Relaxed structures: Cd3S2Te

Films of Cd3S2Te with (10-10) faces were cut to different thicknesses. Each has the bulk's composition, and bare surfaces. Indices refer to the conventional cell of the ordered crystal (P63mc). The in-plane lattice was held at the bulk's, and all atoms relaxed.

Cd3S2Te (P63mc), relaxed in HSE06:
{"group": "P6_3mc", "cell": {"a": 4.32, "c": 21.191}, "sites": [["Cd", "2b", "1/3", "2/3", 0.3446], ["Cd", "2b", "1/3", "2/3", 0.6543], ["Cd", "2b", "1/3", "2/3", 0.9999], ["S", "2b", "1/3", "2/3", 0.5344], ["S", "2b", "1/3", "2/3", 0.8793], ["Te", "2b", "1/3", "2/3", 0.2105]]}

Cd3S2Te (P63mc), relaxed in r2SCAN+rVV10:
{"group": "P6_3mc", "cell": {"a": 4.293, "c": 21.046}, "sites": [["Cd", "2b", "1/3", "2/3", 0.0001], ["Cd", "2b", "1/3", "2/3", 0.345], ["Cd", "2b", "1/3", "2/3", 0.654], ["S", "2b", "1/3", "2/3", 0.5339], ["S", "2b", "1/3", "2/3", 0.8792], ["Te", "2b", "1/3", "2/3", 0.2108]]}

The (10-10) surface of Cd3S2Te (P63mc), 3.7 Å film, relaxed in HSE06:
12
Lattice="4.3205 0 0 0 21.1916 0 0 0 14.2321" pbc="T T F"
Te 2.16 16.58 5.529
Cd 0 17.955 6.519
S 2.16 9.561 6.635
S 2.16 2.538 6.659
Cd 2.16 14.197 6.921
Cd 0 10.734 7.032
Cd 2.16 0.138 7.2
Cd 0 3.601 7.311
S 0 13.134 7.573
S 0 20.157 7.597
Cd 2.16 7.359 7.713
Te 0 5.984 8.703

The (10-10) surface of Cd3S2Te (P63mc), 3.7 Å film, relaxed in PBEsol:
12
Lattice="4.2692 0 0 0 21.0116 0 0 0 14.2321" pbc="T T F"
Te 2.135 16.431 5.514
Cd 0 17.809 6.513
S 2.135 2.519 6.627
S 2.135 9.474 6.619
Cd 2.135 14.077 6.915
Cd 0 10.646 7.048
Cd 2.135 0.14 7.184
Cd 0 3.571 7.317
S 0 13.025 7.605
S 0 19.98 7.613
Cd 2.135 7.303 7.719
Te 0 5.926 8.718

The (10-10) surface of Cd3S2Te (P63mc), 3.7 Å film, relaxed in r2SCAN:
12
Lattice="4.3166 0 0 0 21.1525 0 0 0 14.2321" pbc="T T F"
Te 2.158 16.548 5.519
Cd 0 17.921 6.521
S 2.158 2.537 6.639
S 2.158 9.544 6.626
Cd 2.158 14.169 6.92
Cd 0 10.713 7.043
Cd 2.158 0.137 7.189
Cd 0 3.593 7.312
S 0 13.113 7.593
S 0 20.12 7.606
Cd 2.158 7.345 7.712
Te 0 5.971 8.714

The (10-10) surface of Cd3S2Te (P63mc), 3.7 Å film, relaxed in r2SCAN+rVV10:
12
Lattice="4.292 0 0 0 21.0616 0 0 0 14.2321" pbc="T T F"
Te 2.146 16.476 5.517
Cd 0 17.845 6.537
S 2.146 2.526 6.612
S 2.146 9.499 6.593
Cd 2.146 14.111 6.927
Cd 0 10.669 7.039
Cd 2.146 0.138 7.193
Cd 0 3.58 7.305
S 0 13.057 7.62
S 0 20.03 7.639
Cd 2.146 7.314 7.696
Te 0 5.945 8.715

The (10-10) surface of Cd3S2Te (P63mc), 7.4 Å film, relaxed in HSE06:
24
Lattice="4.3205 0 0 0 21.1916 0 0 0 17.9286" pbc="T T F"
Te 2.16 16.756 6.098
S 2.16 2.345 6.323
S 2.16 10.009 6.38
Cd 2.16 7.644 6.875
Cd 2.16 0.09 7.241
Cd 0 3.131 7.346
Cd 2.16 14.314 7.29
Te 0 6.062 7.519
Cd 0 10.627 7.534
Cd 0 17.578 7.659
S 0 20.195 7.948
S 0 13.184 8.003
S 0 2.588 9.926
S 0 9.6 9.981
Cd 0 6.983 10.269
Cd 0 0.031 10.394
Te 0 16.658 10.409
Cd 2.16 3.719 10.639
Cd 0 13.727 10.582
Cd 2.16 10.686 10.688
Cd 2.16 18.24 11.053
S 2.16 20.605 11.549
S 2.16 12.941 11.605
Te 2.16 6.16 11.831

The (10-10) surface of Cd3S2Te (P63mc), 7.4 Å film, relaxed in PBEsol:
24
Lattice="4.2692 0 0 0 21.0116 0 0 0 17.9286" pbc="T T F"
Te 2.135 16.627 6.114
S 2.135 2.333 6.331
S 2.135 9.938 6.394
Cd 2.135 7.602 6.949
Cd 2.135 0.11 7.292
Cd 2.135 14.217 7.328
Cd 0 3.09 7.39
Te 0 5.991 7.53
Cd 0 10.521 7.576
Cd 0 17.405 7.698
S 0 13.063 8.003
S 0 20.004 7.952
S 0 2.557 9.925
S 0 9.498 9.976
Cd 0 6.899 10.231
Cd 0 0.015 10.353
Te 0 16.497 10.399
Cd 0 13.596 10.539
Cd 2.135 3.711 10.6
Cd 2.135 10.616 10.637
Cd 2.135 18.108 10.98
S 2.135 20.444 11.534
S 2.135 12.839 11.597
Te 2.135 6.122 11.814

The (10-10) surface of Cd3S2Te (P63mc), 7.4 Å film, relaxed in r2SCAN:
24
Lattice="4.3166 0 0 0 21.1525 0 0 0 17.9286" pbc="T T F"
Te 2.158 16.734 6.092
S 2.158 2.335 6.32
S 2.158 10.009 6.376
Cd 2.158 7.653 6.919
Cd 2.158 0.094 7.277
Cd 2.158 14.304 7.31
Cd 0 3.111 7.354
Te 0 6.041 7.506
Cd 0 10.606 7.542
Cd 0 17.523 7.676
S 0 13.16 8.004
S 0 20.142 7.958
S 0 2.583 9.925
S 0 9.566 9.971
Cd 0 6.946 10.253
Cd 0 0.03 10.386
Te 0 16.617 10.422
Cd 2.158 3.728 10.619
Cd 0 13.687 10.574
Cd 2.158 10.67 10.652
Cd 2.158 18.23 11.009
S 2.158 12.911 11.609
S 2.158 20.585 11.553
Te 2.158 6.158 11.836

The (10-10) surface of Cd3S2Te (P63mc), 7.4 Å film, relaxed in r2SCAN+rVV10:
24
Lattice="4.292 0 0 0 21.0616 0 0 0 17.9286" pbc="T T F"
Te 2.146 16.675 6.093
S 2.146 2.314 6.314
S 2.146 9.972 6.354
Cd 2.146 7.631 6.941
Cd 2.146 0.093 7.306
Cd 2.146 14.26 7.325
Cd 0 3.089 7.358
Te 0 6.004 7.511
Cd 0 10.564 7.53
Cd 0 17.437 7.692
S 0 13.105 8.011
S 0 20.045 7.99
S 0 2.574 9.918
S 0 9.514 9.938
Cd 0 6.907 10.236
Cd 0 0.034 10.399
Te 0 16.535 10.418
Cd 2.146 3.729 10.604
Cd 2.146 10.623 10.623
Cd 0 13.619 10.57
Cd 2.146 18.162 10.987
S 2.146 12.845 11.615
S 2.146 20.503 11.575
Te 2.146 6.145 11.835

The (10-10) surface of Cd3S2Te (P63mc), 11.1 Å film, relaxed in HSE06:
36
Lattice="4.3205 0 0 0 21.1916 0 0 0 21.625" pbc="T T F"
Te 2.16 16.791 5.912
S 2.16 10.081 6.442
S 2.16 2.45 6.509
Cd 2.16 7.7 6.797
Cd 2.16 14.381 7.169
Cd 2.16 0.15 7.273
Te 0 6.096 7.379
Cd 0 17.619 7.476
Cd 0 3.149 7.607
Cd 0 10.675 7.625
S 0 13.253 7.906
S 0 20.209 7.92
Cd 0 7.166 10.022
S 0 2.429 10.119
S 0 9.734 10.072
Te 0 16.7 10.185
Cd 0 13.869 10.42
Cd 0 21.048 10.387
Cd 2.16 3.273 11.205
Cd 2.16 10.452 11.238
Te 2.16 6.104 11.44
S 2.16 13.025 11.506
Cd 2.16 17.762 11.603
S 2.16 20.33 11.553
S 2.16 2.657 13.719
S 2.16 9.613 13.705
Cd 2.16 0.079 14.001
Cd 2.16 13.745 14.018
Cd 2.16 7.023 14.149
Te 2.16 16.692 14.246
Cd 0 10.745 14.352
Cd 0 3.785 14.456
Cd 0 18.296 14.828
S 0 13.046 15.116
S 0 20.677 15.183
Te 0 6.196 15.713

The (10-10) surface of Cd3S2Te (P63mc), 11.1 Å film, relaxed in PBEsol:
36
Lattice="4.2692 0 0 0 21.0116 0 0 0 21.625" pbc="T T F"
Te 2.135 16.655 5.947
S 2.135 2.441 6.532
S 2.135 10.011 6.484
Cd 2.135 7.657 6.912
Cd 2.135 0.172 7.35
Cd 2.135 14.289 7.25
Te 0 6.022 7.41
Cd 0 17.457 7.518
Cd 0 3.115 7.656
Cd 0 10.582 7.68
S 0 13.136 7.944
S 0 20.021 7.947
Cd 0 7.099 10.013
S 0 2.396 10.126
S 0 9.642 10.085
Te 0 16.553 10.192
Cd 0 13.752 10.428
Cd 0 20.857 10.379
Cd 2.135 3.246 11.197
Cd 2.135 10.351 11.246
Te 2.135 6.047 11.433
S 2.135 12.902 11.499
S 2.135 20.148 11.54
Cd 2.135 17.605 11.612
S 2.135 2.63 13.681
S 2.135 9.515 13.678
Cd 2.135 0.076 13.945
Cd 2.135 13.621 13.969
Cd 2.135 6.951 14.107
Te 2.135 16.528 14.215
Cd 0 10.678 14.276
Cd 0 3.783 14.375
Cd 0 18.163 14.713
S 0 12.947 15.093
S 0 20.517 15.141
Te 0 6.149 15.678

The (10-10) surface of Cd3S2Te (P63mc), 11.1 Å film, relaxed in r2SCAN:
36
Lattice="4.3166 0 0 0 21.1525 0 0 0 21.625" pbc="T T F"
Te 2.158 16.766 5.905
S 2.158 10.085 6.449
S 2.158 2.448 6.507
Cd 2.158 7.711 6.848
Cd 2.158 14.374 7.202
Cd 2.158 0.159 7.311
Te 0 6.077 7.362
Cd 0 17.575 7.48
Cd 0 3.137 7.616
Cd 0 10.662 7.639
S 0 13.233 7.919
S 0 20.16 7.927
Cd 0 7.14 10.004
S 0 2.412 10.118
S 0 9.708 10.072
Te 0 16.665 10.191
Cd 0 13.838 10.431
Cd 0 20.993 10.388
Cd 2.158 3.261 11.194
Cd 2.158 10.417 11.237
Te 2.158 6.089 11.434
S 2.158 12.988 11.507
Cd 2.158 17.717 11.621
S 2.158 20.285 11.553
S 2.158 2.657 13.706
S 2.158 9.584 13.698
Cd 2.158 0.085 13.986
Cd 2.158 13.713 14.009
Cd 2.158 6.999 14.145
Cd 0 10.735 14.314
Te 2.158 16.653 14.263
Cd 0 3.798 14.423
Cd 0 18.287 14.777
S 0 13.024 15.118
S 0 20.661 15.176
Te 0 6.19 15.72

The (10-10) surface of Cd3S2Te (P63mc), 11.1 Å film, relaxed in r2SCAN+rVV10:
36
Lattice="4.292 0 0 0 21.0616 0 0 0 21.625" pbc="T T F"
Te 2.146 16.705 5.912
S 2.146 10.05 6.444
S 2.146 2.437 6.512
Cd 2.146 7.688 6.885
Cd 2.146 14.333 7.23
Cd 2.146 0.163 7.345
Te 0 6.04 7.377
Cd 0 17.495 7.497
Cd 0 3.121 7.632
Cd 0 10.622 7.642
S 0 13.181 7.935
S 0 20.065 7.955
Cd 0 7.104 10.001
S 0 2.391 10.118
S 0 9.661 10.057
Te 0 16.588 10.192
Cd 0 13.775 10.438
Cd 0 20.894 10.402
Cd 2.146 3.244 11.187
Cd 2.146 10.363 11.223
Te 2.146 6.057 11.433
S 2.146 12.922 11.507
Cd 2.146 17.635 11.624
S 2.146 20.192 11.568
S 2.146 2.65 13.69
S 2.146 9.534 13.67
Cd 2.146 0.092 13.983
Cd 2.146 13.652 13.993
Cd 2.146 6.964 14.128
Te 2.146 16.571 14.248
Cd 0 10.693 14.28
Cd 0 3.802 14.395
Cd 0 18.219 14.74
S 0 12.968 15.113
S 0 20.581 15.182
Te 0 6.174 15.713
